Relaxed structures: Ce2ZrO6

Films of Ce2ZrO6 with (10-10) faces were cut to different thicknesses. Each has the bulk's composition, and bare surfaces. Indices refer to the conventional cell of the ordered crystal (P-3m1). On the cubic axes of the simpler crystal in which Zr and Ce aren't told apart, (10-10) is of the type {211}. The in-plane lattice was held at the bulk's, and all atoms relaxed.

The (10-10) surface of Ce2ZrO6 (P-3m1), 6.5 Å film, relaxed in PBEsol (VASP):
18
Lattice="3.7576 0 0 0 9.0849 0 0 0 18.4239" pbc="T T F"
O 0 4.868 6.488
O 0 0.623 6.668
Ce 0 2.873 6.761
O 1.879 7.1 7.412
O 1.879 2.238 7.563
Zr 1.879 0.018 7.724
Ce 0 6.083 8.333
O 0 8.369 8.778
O 0 3.646 8.872
O 1.879 0.716 9.646
O 1.879 5.439 9.552
Ce 1.879 3.002 10.091
Zr 0 9.067 10.7
O 0 6.847 10.861
O 0 1.985 11.012
Ce 1.879 6.212 11.663
O 1.879 8.462 11.756
O 1.879 4.217 11.936

The (10-10) surface of Ce2ZrO6 (P-3m1), 13.0 Å film, relaxed in PBEsol (VASP):
36
Lattice="3.7576 0 0 0 9.0849 0 0 0 24.9326" pbc="T T F"
O 0 4.872 6.45
Ce 0 2.889 6.63
O 0 0.644 6.671
O 1.879 2.254 7.508
O 1.879 7.092 7.479
Zr 1.879 0.022 7.777
Ce 0 6.115 8.396
O 0 3.657 8.741
O 0 8.395 8.81
O 1.879 5.365 9.601
O 1.879 0.743 9.682
Ce 1.879 3.015 9.823
O 0 2.106 10.95
O 0 6.897 10.878
Zr 0 9.051 10.861
Ce 1.879 6.127 11.848
O 1.879 8.528 11.81
O 1.879 3.804 11.903
O 0 5.281 13.03
O 0 0.557 13.122
Ce 0 2.958 13.085
O 1.879 6.979 13.983
Zr 1.879 0.034 14.071
O 1.879 2.188 14.054
Ce 0 6.07 15.11
O 0 3.72 15.331
O 0 8.342 15.25
O 1.879 0.69 16.123
O 1.879 5.428 16.192
Ce 1.879 2.97 16.537
Zr 0 9.063 17.156
O 0 6.831 17.425
O 0 1.993 17.454
Ce 1.879 6.196 18.303
O 1.879 8.441 18.262
O 1.879 4.213 18.483
